Computed properties of MnIn2Al6 (P-62c)

MnIn2Al6 was derived from MnGa2Al6 (P-62m) by rearranging the Mn and Ga atoms into a pattern of space group P-62c, then replacing Ga by In.

Structure relaxed by r2SCAN in our DFT code. Also run on that structure: the hybrid HSE06 (our DFT code). Relaxed separately: PBEsol (our DFT code).

Computing times, on virtual CPUs of a shared AMD EPYC server
Method | k-points | One run
r2SCAN (our DFT code) | 5×5×5 | 2.6 min on 1 CPU
r2SCAN (GPAW) | 5×5×5 | not given
PBEsol (our DFT code) | 5×5×5 | 96 s on 1 CPU
r2SCAN (VASP) | 5×5×5 | not given
HSE06 (our DFT code) | 5×5×5 | 1.8 min on 12 CPUs
PBEsol+DMFT (w2dynamics) | 6×6×6 | not given
One run is the wall time to compute the 18-atom cell from scratch, at fixed geometry with those k-points, plus any analysis of its bands, orbitals and charges, which differs between methods. DMFT's k-points and times are for primitive cells, which can have fewer atoms, and one run covers its bands and all the iterations of its loop.

The cell's proportions changed by 22% as it relaxed. A machine-learned potential finds that this structure, once disturbed, distorts and gains at least 101 meV per atom. r2SCAN tends to overstate a metal's moments. The formation energy's elemental references include antiferromagnetic fcc Mn. HSE06 tends to make a metal's bands too wide and its moments too large, so a GGA is often nearer to measurement. The density of states is a broadened average over interpolated bands, and can be 20% or more from the value at the Fermi level itself. Bulk MnIn2Al6 was computed with parallel spins. At its relaxed geometry under PBEsol, one antiparallel start ends about 35 meV per magnetic atom higher, and no other order was tried. That test may not hold for r2SCAN, which finds much larger moments.

Property | r2SCAN | HSE06 | PBEsol
Formation energy (eV/atom) | 0.126 | n/a | 0.130
Spin moment per atom (μB) | 0.39 | 0.40 | 0.30
Volume per atom (Å³) | 17.98 | n/a | 17.56
Density of states within 0.4 eV of E_F (states/eV per atom) | 0.38 | 0.33 | 0.47

It has no band gap in r2SCAN. It has none in HSE06 either. Dynamical mean-field theory (PBEsol+DMFT in w2dynamics; U = 6 eV and J = 0.76 eV on Mn d) describes the paramagnet at 600 K. Such results depend on U and J. The paramagnet is a bad metal, in which d electrons of Mn scatter too strongly to form quasiparticles, so it has no mass enhancement. It has unscreened d moments of up to 2.7 μB.

At 0 K, the machine-learned potential SevenNet-l3i5 finds no imaginary vibration in a supercell of 36 atoms. In r2SCAN it is unstable against its elements.

The crystal is hexagonal, P-62c (No. 190), with a = 8.040 Å, c = 5.779 Å. Its sites are Al 6g (0, 0.3812, 0), 6h (0.2926, 0.3258, 1/4); In 2a (0, 0, 0), 2d (2/3, 1/3, 1/4); Mn 2c (1/3, 2/3, 1/4).